Relaxed structures: Ni3Ag3Al2

Biaxial strain was applied to Ni3Ag3Al2 in the (001) plane. Positive strain is tensile. Indices refer to the conventional cell of the ordered crystal (Pmm2). The atoms and the rest of the lattice relaxed, so that the only stress is the imposed one.

Ni3Ag3Al2 (Pmm2), -2% biaxial strain in the (001) plane, relaxed in PBE (VASP):
{"group": "Pmm2", "cell": {"a": 4.257, "b": 5.412, "c": 4.853}, "sites": [["Ag", "1b", 0, 0.5, 0.3319], ["Ag", "2g", 0, 0.245, 0.8383], ["Al", "1a", 0, 0, 0.3336], ["Al", "1d", 0.5, 0.5, 0.6675], ["Ni", "1c", 0.5, 0, 0.6364], ["Ni", "2h", 0.5, 0.2346, 0.177]]}

Ni3Ag3Al2 (Pmm2), -1% biaxial strain in the (001) plane, relaxed in PBE (VASP):
{"group": "Pmm2", "cell": {"a": 4.301, "b": 5.467, "c": 4.793}, "sites": [["Ag", "1b", 0, 0.5, 0.3286], ["Ag", "2g", 0, 0.2445, 0.8348], ["Al", "1a", 0, 0, 0.3314], ["Al", "1d", 0.5, 0.5, 0.6709], ["Ni", "1c", 0.5, 0, 0.6424], ["Ni", "2h", 0.5, 0.2336, 0.1786]]}

Ni3Ag3Al2 (Pmm2), +1% biaxial strain in the (001) plane, relaxed in PBE (VASP):
{"group": "Pmm2", "cell": {"a": 4.388, "b": 5.577, "c": 4.679}, "sites": [["Ag", "1b", 0, 0.5, 0.3216], ["Ag", "2g", 0, 0.2432, 0.8271], ["Al", "1a", 0, 0, 0.3255], ["Al", "1d", 0.5, 0.5, 0.6784], ["Ni", "1c", 0.5, 0, 0.6547], ["Ni", "2h", 0.5, 0.2318, 0.1828]]}

Ni3Ag3Al2 (Pmm2), +2% biaxial strain in the (001) plane, relaxed in PBE (VASP):
{"group": "Pmm2", "cell": {"a": 4.431, "b": 5.632, "c": 4.627}, "sites": [["Ag", "1b", 0, 0.5, 0.3177], ["Ag", "2g", 0, 0.2424, 0.8228], ["Al", "1a", 0, 0, 0.3218], ["Al", "1d", 0.5, 0.5, 0.6827], ["Ni", "1c", 0.5, 0, 0.661], ["Ni", "2h", 0.5, 0.2311, 0.1856]]}

Ni3Ag3Al2 (Pmm2), +2% biaxial strain in the (001) plane, other dimensions held, relaxed in PBE (VASP):
{"group": "Pmm2", "cell": {"a": 4.431, "b": 5.632, "c": 4.735}, "sites": [["Ag", "1b", 0, 0.5, 0.3216], ["Ag", "2g", 0, 0.2432, 0.8276], ["Al", "1a", 0, 0, 0.3258], ["Al", "1d", 0.5, 0.5, 0.6775], ["Ni", "1c", 0.5, 0, 0.6525], ["Ni", "2h", 0.5, 0.2302, 0.1838]]}
